Relaxed structures: CoPt3Al6

One point defect at a time was put into CoPt3Al6: Al vacancy (site 1 of 6); Co-on-Al antisite (site 4 of 6). The perfect cell has 30 atoms. Its lattice was held, and the atoms relaxed.

A neutral Al vacancy (site 1 of 6) in CoPt3Al6 (P3m1), 30-atom cell, relaxed in PBEsol (VASP):
{"group": "P31m", "cell": {"a": 7.17, "c": 10.268}, "sites": [["Al", "1a", 0, 0, 0.6704], ["Al", "2b", "1/3", "2/3", 0.1938], ["Al", "2b", "1/3", "2/3", 0.6691], ["Al", "3c", 0, 0.3183, 0.3246], ["Al", "3c", 0, 0.3343, 0.8198], ["Al", "3c", 0, 0.6644, 0.4783], ["Al", "3c", 0, 0.673, 0.0127], ["Co", "1a", 0, 0, 0.4337], ["Co", "2b", "1/3", "2/3", 0.426], ["Pt", "1a", 0, 0, 0.916], ["Pt", "2b", "1/3", "2/3", 0.9141], ["Pt", "3c", 0, 0.3339, 0.5752], ["Pt", "3c", 0, 0.3428, 0.0834]]}

A neutral Co-on-Al antisite (site 4 of 6) in CoPt3Al6 (P3m1), 30-atom cell, spin-polarized, relaxed in PBEsol (VASP):
{"group": "P31m", "cell": {"a": 7.17, "c": 10.268}, "sites": [["Al", "1a", 0, 0, 0.3282], ["Al", "2b", "1/3", "2/3", 0.3299], ["Al", "2b", "1/3", "2/3", 0.8203], ["Al", "3c", 0, 0.3312, 0.9965], ["Al", "3c", 0, 0.3352, 0.481], ["Al", "3c", 0, 0.6667, 0.192], ["Al", "3c", 0, 0.6749, 0.6738], ["Co", "1a", 0, 0, 0.8183], ["Co", "3c", 0, 0.6673, 0.4264], ["Pt", "1a", 0, 0, 0.0839], ["Pt", "1a", 0, 0, 0.5738], ["Pt", "2b", "1/3", "2/3", 0.0868], ["Pt", "2b", "1/3", "2/3", 0.5781], ["Pt", "3c", 0, 0.6646, 0.9188]]}
